Relaxed structures: Nb2RuPd5

One point defect at a time was put into Nb2RuPd5: Ru-on-Nb antisite; Pd-on-Ru antisite; Pd vacancy (site 2 of 3). The perfect cell has 32 atoms. Its lattice was held, and the atoms relaxed.

Nb2RuPd5 (Pbam), relaxed in r2SCAN:
{"group": "Pbam", "cell": {"a": 5.612, "b": 11.194, "c": 3.857}, "sites": [["Nb", "4g", 0.2232, 0.1167, 0], ["Pd", "2d", 0, 0.5, 0.5], ["Pd", "4g", 0.2371, 0.3727, 0], ["Pd", "4h", 0.0208, 0.749, 0.5], ["Ru", "2b", 0, 0, 0.5]]}

Nb2RuPd5 (Pbam), relaxed in PBEsol:
{"group": "Pbam", "cell": {"a": 5.569, "b": 11.112, "c": 3.84}, "sites": [["Nb", "4g", 0.2257, 0.1176, 0], ["Pd", "2d", 0, 0.5, 0.5], ["Pd", "4g", 0.2382, 0.3729, 0], ["Pd", "4h", 0.0191, 0.7494, 0.5], ["Ru", "2b", 0, 0, 0.5]]}

A neutral Ru-on-Nb antisite in Nb2RuPd5 (Pbam), 32-atom cell, relaxed in r2SCAN:
32
Lattice="-5.6117 0 -3.857 5.6117 0 -3.857 0 -11.194 0" pbc="T T T"
Ru 0.056 -11.163 -5.808
Pd -0.122 -8.37 -5.789
Pd 2.698 -8.398 -5.787
Pd -0.008 -5.589 -5.782
Ru 2.79 -5.588 -5.781
Pd -2.709 -2.801 -5.798
Pd 0.097 -2.8 -5.784
Pd -2.775 -0.022 -5.783
Ru -4.373 -9.909 -3.857
Nb 1.248 -9.895 -3.857
Pd -1.463 -9.768 -3.857
Pd 4.129 -9.762 -3.857
Pd -4.265 -7.022 -3.857
Pd 1.333 -7.027 -3.857
Nb -1.525 -6.935 -3.857
Nb 4.052 -6.932 -3.857
Nb -4.073 -4.301 -3.857
Nb 1.55 -4.296 -3.857
Pd -1.346 -4.178 -3.857
Pd 4.272 -4.178 -3.857
Pd -4.139 -1.433 -3.857
Pd 1.465 -1.419 -3.857
Nb -1.254 -1.292 -3.857
Nb 4.333 -1.294 -3.857
Ru 0.056 -11.163 -1.906
Pd -0.122 -8.37 -1.925
Pd 2.698 -8.398 -1.927
Pd -0.008 -5.589 -1.932
Ru 2.79 -5.588 -1.933
Pd -2.709 -2.801 -1.916
Pd 0.097 -2.8 -1.931
Pd -2.775 -0.022 -1.931

A neutral Ru-on-Nb antisite in Nb2RuPd5 (Pbam), 32-atom cell, relaxed in PBEsol:
32
Lattice="-5.569 0 -3.8395 5.569 0 -3.8395 0 -11.1122 0" pbc="T T T"
Ru 0.042 -11.087 -5.786
Pd -0.103 -8.318 -5.762
Pd 2.69 -8.336 -5.764
Ru 2.774 -5.55 -5.755
Pd -0.005 -5.549 -5.756
Pd -2.699 -2.782 -5.77
Pd 0.087 -2.777 -5.758
Pd -2.765 -0.014 -5.757
Ru -4.318 -9.819 -3.84
Nb 1.261 -9.805 -3.84
Pd -1.44 -9.706 -3.84
Pd 4.11 -9.694 -3.84
Pd -4.225 -6.968 -3.84
Pd 1.333 -6.972 -3.84
Nb -1.5 -6.893 -3.84
Nb 4.039 -6.889 -3.84
Nb -4.056 -4.257 -3.84
Nb 1.522 -4.253 -3.84
Pd -1.342 -4.15 -3.84
Pd 4.23 -4.151 -3.84
Pd -4.115 -1.416 -3.84
Pd 1.44 -1.402 -3.84
Nb -1.269 -1.301 -3.84
Nb 4.288 -1.293 -3.84
Ru 0.042 -11.087 -1.893
Pd -0.103 -8.318 -1.917
Pd 2.69 -8.336 -1.916
Ru 2.774 -5.55 -1.924
Pd -0.005 -5.549 -1.923
Pd -2.699 -2.782 -1.909
Pd 0.087 -2.777 -1.922
Pd -2.765 -0.014 -1.922

A neutral Pd-on-Ru antisite in Nb2RuPd5 (Pbam), 32-atom cell, relaxed in r2SCAN:
{"group": "C2/m", "cell": {"a": 11.223, "b": 7.714, "c": 11.194, "beta": 90.0}, "sites": [["Nb", "8j", 0.1159, 0.2598, 0.1213], ["Nb", "8j", 0.1383, 0.251, 0.6156], ["Pd", "2a", 0, 0, 0], ["Pd", "2c", 0, 0, 0.5], ["Pd", "2d", 0, 0.5, 0.5], ["Pd", "4i", 0.0074, 0, 0.7511], ["Pd", "4i", 0.0097, 0.5, 0.7496], ["Pd", "4i", 0.2405, 0, 0.2483], ["Pd", "4i", 0.2429, 0.5, 0.249], ["Pd", "4i", 0.2487, 0, 0.0013], ["Pd", "8j", 0.1187, 0.25, 0.3718], ["Pd", "8j", 0.1303, 0.2507, 0.8744], ["Ru", "2b", 0, 0.5, 0], ["Ru", "4i", 0.2496, 0, 0.4997]]}

A neutral Pd-on-Ru antisite in Nb2RuPd5 (Pbam), 32-atom cell, relaxed in PBEsol:
{"group": "C2/m", "cell": {"a": 11.138, "b": 7.679, "c": 11.112, "beta": 90.0}, "sites": [["Nb", "8j", 0.1168, 0.2589, 0.1217], ["Nb", "8j", 0.1369, 0.2508, 0.6165], ["Pd", "2a", 0, 0, 0], ["Pd", "2c", 0, 0, 0.5], ["Pd", "2d", 0, 0.5, 0.5], ["Pd", "4i", 0.0067, 0, 0.7511], ["Pd", "4i", 0.0089, 0.5, 0.7498], ["Pd", "4i", 0.2412, 0, 0.2488], ["Pd", "4i", 0.2433, 0.5, 0.2493], ["Pd", "4i", 0.2489, 0, 0.0014], ["Pd", "8j", 0.1193, 0.25, 0.3722], ["Pd", "8j", 0.1299, 0.2509, 0.8743], ["Ru", "2b", 0, 0.5, 0], ["Ru", "4i", 0.2496, 0, 0.4997]]}

A neutral Pd vacancy (site 2 of 3) in Nb2RuPd5 (Pbam), 32-atom cell, relaxed in r2SCAN:
31
Lattice="-5.6117 0 -3.857 5.6117 0 -3.857 0 -11.194 0" pbc="T T T"
Ru -0.005 -11.174 -5.785
Pd 2.801 -11.179 -5.778
Pd -0.111 -8.355 -5.823
Pd 2.652 -8.375 -5.84
Ru -2.751 -5.586 -5.78
Pd 0.051 -5.623 -5.836
Pd -2.684 -2.787 -5.785
Pd 0.125 -2.813 -5.792
Nb -4.371 -9.881 -3.857
Nb 1.234 -9.888 -3.857
Pd -1.49 -9.749 -3.857
Pd 4.127 -9.748 -3.857
Pd 1.335 -7.022 -3.857
Nb -1.726 -6.879 -3.857
Nb 4.082 -6.946 -3.857
Nb -4.029 -4.477 -3.857
Nb 1.524 -4.282 -3.857
Pd -1.289 -4.169 -3.857
Pd 4.285 -4.195 -3.857
Pd -4.137 -1.41 -3.857
Pd 1.474 -1.426 -3.857
Nb -1.248 -1.299 -3.857
Nb 4.346 -1.318 -3.857
Ru -0.005 -11.174 -1.929
Pd 2.801 -11.179 -1.936
Pd -0.111 -8.355 -1.891
Pd 2.652 -8.375 -1.874
Ru -2.751 -5.586 -1.934
Pd 0.051 -5.623 -1.878
Pd -2.684 -2.787 -1.929
Pd 0.125 -2.813 -1.922

A neutral Pd vacancy (site 2 of 3) in Nb2RuPd5 (Pbam), 32-atom cell, relaxed in PBEsol:
31
Lattice="-5.569 0 -3.8395 5.569 0 -3.8395 0 -11.1122 0" pbc="T T T"
Ru -0.005 -11.095 -5.76
Pd 2.779 -11.098 -5.753
Pd -0.103 -8.3 -5.792
Pd 2.643 -8.312 -5.809
Pd 0.045 -5.581 -5.802
Ru -2.738 -5.549 -5.76
Pd -2.673 -2.77 -5.759
Pd 0.114 -2.79 -5.764
Nb -4.321 -9.793 -3.84
Nb 1.242 -9.801 -3.84
Pd -1.472 -9.681 -3.84
Pd 4.103 -9.681 -3.84
Pd 1.331 -6.968 -3.84
Nb 4.073 -6.9 -3.84
Nb -1.686 -6.839 -3.84
Nb -4.012 -4.428 -3.84
Nb 1.506 -4.24 -3.84
Pd 4.252 -4.164 -3.84
Pd -1.292 -4.143 -3.84
Pd -4.112 -1.399 -3.84
Pd 1.456 -1.412 -3.84
Nb -1.252 -1.299 -3.84
Nb 4.302 -1.315 -3.84
Ru -0.005 -11.095 -1.919
Pd 2.779 -11.098 -1.926
Pd -0.103 -8.3 -1.887
Pd 2.643 -8.312 -1.87
Pd 0.045 -5.581 -1.877
Ru -2.738 -5.549 -1.919
Pd -2.673 -2.77 -1.92
Pd 0.114 -2.79 -1.915
